Relaxed structures: SnCl4

In SnCl4, every Cl atom was replaced by H, F or I. Each began in the structure of SnCl4, and the atoms and the lattice relaxed within its symmetry.

SnCl4 (P2/c), relaxed in PBE+D3(BJ) (Quantum ESPRESSO):
{"group": "P2/c", "cell": {"a": 6.368, "b": 7.293, "c": 6.232, "beta": 108.3}, "sites": [["Cl", "4g", 0.2397, 0.1361, 0.0197], ["Cl", "4g", 0.2723, 0.389, 0.5128], ["Sn", "2f", 0.5, 0.3387, 0.25]]}

SnH4 (Pban), relaxed in PBE+D3(BJ) (Quantum ESPRESSO) (doubtful):
{"group": "Pban", "origin": 2, "cell": {"a": 4.44, "b": 8.199, "c": 4.374}, "sites": [["H", "8m", 0.0267, 0.1294, 0.2714], ["Sn", "2d", 0.25, 0.25, 0.5]]}

SnF4 (P2/c), relaxed in PBE+D3(BJ) (Quantum ESPRESSO):
{"group": "P2/c", "cell": {"a": 5.347, "b": 5.7, "c": 5.218, "beta": 110.77}, "sites": [["F", "4g", 0.252, 0.1062, 0.9911], ["F", "4g", 0.2877, 0.4067, 0.4978], ["Sn", "2f", 0.5, 0.3095, 0.25]]}

SnI4 (P2/c), relaxed in PBE+D3(BJ) (Quantum ESPRESSO):
{"group": "P2/c", "cell": {"a": 7.039, "b": 8.253, "c": 7.093, "beta": 106.89}, "sites": [["I", "4g", 0.2312, 0.1238, 0.0221], ["I", "4g", 0.2545, 0.3794, 0.5208], ["Sn", "2f", 0.5, 0.3467, 0.25]]}
